La2CoGe (R3m)

La2CoGe was derived from La2CoSi (R3m) by replacing Si by Ge.

How was it computed?
The DFT code relaxed the cell in r2SCAN, with the DFT code's soft PAW datasets, plane waves to 500 eV, Gaussian smearing of 0.1 eV. A copy was also relaxed with the hybrid HSE06, PBEsol and the machine-learned potential PET-OMat-S.

Computing times, on virtual CPUs of a shared AMD EPYC server
Method | k-points | One run
r2SCAN | 11×11×11 | 97 s on 1 CPU
PBEsol | 11×11×11 | 67 s on 1 CPU
r2SCAN+rVV10 | 11×11×11 | 79 s on 1 CPU
HSE06 | 9×9×9 | 54 s on 8 CPUs
PET-OMat-S | n/a | under 1 s on 1 CPU
One run is the wall time to compute the 4-atom cell from scratch, at fixed geometry with those k-points, plus any analysis of its bands, orbitals and charges, which differs between methods.

The properties listed below are for a state with no moment on Co. The Fermi velocity is from interpolated bands, which at times puts it 10 to 20% too low. HSE06 tends to make a metal's bands too wide and its moments too large, so a GGA is often nearer to measurement. The density of states is a broadened average over interpolated bands, and can be 20% or more from the value at the Fermi level itself.

Where are the atoms?
The crystal is trigonal (R3m). Its primitive cell in extended XYZ format, in Å:
4
Lattice="2.1011 3.6392 0 -2.1011 3.6392 0 0 -2.4261 7.6986" pbc="T T T"
Ge 0 0 5.792
Co 0 2.426 5.818
La 0 4.852 7.619
La 0 4.852 3.988

What does the calculation predict?
Property | r2SCAN | HSE06 | PBEsol | PET-OMat-S
Formation energy (eV/atom) | −0.418 | −0.356 | −0.445 | −0.463
Volume per atom (Å³) | 29.43 | 29.93 | 27.75 | 29.22
Density of states at E_F (states/eV per atom) | 0.88 | 0.47 | 1.01 | n/a
Highest phonon at Γ (cm⁻¹) | 222 | 237 | 241 | 237
Mean Fermi velocity (10⁵ m/s) | 2.2 | 3.4 | 2.0 | n/a

It has no band gap in r2SCAN, and the states at the Fermi level are mainly La d and Co d. It has none in HSE06 either.

What is known of its stability?
At 0 K, r2SCAN finds no imaginary vibration at the zone centre, though PBEsol finds it unstable against strain.